Computed properties of TiIrGe (F-43m)

The starting structure is a calculated one from the Alexandria database (agm002191123).

The geometry is from r2SCAN (our DFT code, 500 eV cutoff) under symmetry constraints. Values from the hybrid HSE06 (our DFT code) follow a separate relaxation.

Computing times, on virtual CPUs of a shared AMD EPYC server
Method | k-points | One run
r2SCAN (our DFT code) | 10×10×10 | 13 s on 1 CPU
LAK (VASP) | 10×10×10 | not given
HSE06 (our DFT code) | 8×8×8 | 43 s on 2 CPUs
HISS+SOC (our DFT code) | 8×8×8 | 98 s on 8 CPUs
RPA@r2SCAN (VASP) | n/a | not given
PBEsol+DMFT (w2dynamics) | 18×18×18 | not given
One run is the wall time to compute the 3-atom cell from scratch, at fixed geometry with those k-points, plus any analysis of its bands, orbitals and charges, which differs between methods. The RPA's time for a cell covers about twenty starts of its program, on the primitive cell and several k-meshes, which count as one run. DMFT's k-points and times are for primitive cells, which can have fewer atoms, and one run covers its bands and all the iterations of its loop.

The plasma energy is the unscreened one, from the bands' slopes on the Fermi surface, which was sampled on a fine grid of its own, and not on the k-mesh. It is not the plasmon's energy, which is shifted by transitions between bands. Among metals that have been measured, Drude fits to optical data mostly come within 10% of such values for simple and noble metals. They are up to about 40% lower for transition metals and their compounds, and lower still for strongly correlated ones. Spin-orbit coupling can matter with Ir: in tests on metals with 5d elements, it lowered the plasma energy by 5% typically and 17% at most. The product ρλ of resistivity and mean free path follows from the Fermi surface alone, which was sampled on a fine grid of its own, and not on the k-mesh. It assumes one mean free path λ for all electrons, and gives neither ρ nor λ by itself. The smaller it is, the less resistivity a thin film's or wire's surfaces add. As a guide to real films it is rough: among metals that have been measured, fits to resistivity against thickness match it for some, and are larger for most, at times tenfold. Spin-orbit coupling can matter with Ir: in tests on W and Pt, it raised ρλ by 10 to 25%. HSE06 tends to make a metal's bands too wide and its moments too large, so a GGA is often nearer to measurement.

The crystal is cubic (F-43m). Its primitive cell in extended XYZ format, in Å:
3
Lattice="0 2.961 2.961 2.961 0 2.961 2.961 2.961 0" pbc="T T T"
Ti 0 0 0
Ge 2.961 2.961 2.961
Ir 4.441 4.441 4.441

Formation energy (eV/atom): r2SCAN gives −0.733, HSE06 gives −0.760
Volume per atom (Å³): r2SCAN gives 17.31, HSE06 gives 17.19
Drude plasma energy (mean over directions), in eV: r2SCAN gives 3.94
Resistivity times mean free path, ρλ (mean over directions), in 10⁻¹⁶ Ω m²: r2SCAN gives 8.80

It has no band gap in r2SCAN. It has none in HSE06 or HISS+SOC either. Dynamical mean-field theory (PBEsol+DMFT in w2dynamics; U = 3.7 eV and J = 0.57 eV on Ti d) describes the paramagnet at 600 K. Such results depend on U and J. The paramagnet is a Fermi liquid. It has a mass enhancement of 1.1 and no large unscreened d moment.

At 0 K, r2SCAN finds no imaginary vibration in a supercell of 192 atoms. The RPA's numerical error is about 5 meV per atom in a crystal with a clear gap and 15 in one without, or at times three times that, so it doesn't resolve smaller differences. In RPA@r2SCAN (VASP), at the r2SCAN geometry, this crystal's formation energy from the elements is −0.598 eV/atom.